Relaxed structures: TiSi2O6

In TiSi2O6, one Ti atom in 4 was replaced by Ga or Bi. All runs used one cell of 36 atoms, in which the atoms and the lattice relaxed.

TiSi2O6 (C222), relaxed in PBE (VASP):
{"group": "C222", "cell": {"a": 5.178, "b": 9.491, "c": 5.856}, "sites": [["O", "4g", 0, 0.2175, 0], ["O", "8l", 0.1974, 0.3877, 0.6799], ["Si", "4k", 0.25, 0.25, 0.8409], ["Ti", "2c", 0, 0.5, 0.5]]}

Ga substituting for Ti in TiSi2O6 (C222), 1 in 4, spin-polarized, relaxed in PBE (VASP):
{"group": "F222", "cell": {"a": 10.348, "b": 11.705, "c": 18.968}, "sites": [["Ga", "4c", 0.25, 0.25, 0.25], ["O", "8g", 0, 0, 0.1413], ["O", "8g", 0, 0, 0.3604], ["O", "16k", 0.098, 0.16, 0.4439], ["O", "16k", 0.0993, 0.1593, 0.944], ["O", "16k", 0.1457, 0.1613, 0.3056], ["O", "16k", 0.1522, 0.1596, 0.8063], ["O", "16k", 0.2497, 0.0016, 0.1087], ["Si", "16k", 0.1255, 0.0788, 0.8749], ["Si", "16k", 0.1256, 0.0814, 0.3737], ["Ti", "4d", 0.25, 0.25, 0.75], ["Ti", "8f", 0, 0.2488, 0]]}

Bi substituting for Ti in TiSi2O6 (C222), 1 in 4, spin-polarized, relaxed in PBE (VASP):
{"group": "F222", "cell": {"a": 10.379, "b": 11.797, "c": 19.22}, "sites": [["Bi", "4c", 0.25, 0.25, 0.25], ["O", "8g", 0, 0, 0.1483], ["O", "8g", 0, 0, 0.3849], ["O", "16k", 0.0912, 0.1551, 0.9406], ["O", "16k", 0.1115, 0.1688, 0.4503], ["O", "16k", 0.1206, 0.1502, 0.3101], ["O", "16k", 0.1573, 0.1579, 0.8067], ["O", "16k", 0.2435, 0.0074, 0.1077], ["Si", "16k", 0.1241, 0.0766, 0.873], ["Si", "16k", 0.1252, 0.0818, 0.3841], ["Ti", "4d", 0.25, 0.25, 0.75], ["Ti", "8f", 0, 0.2435, 0]]}
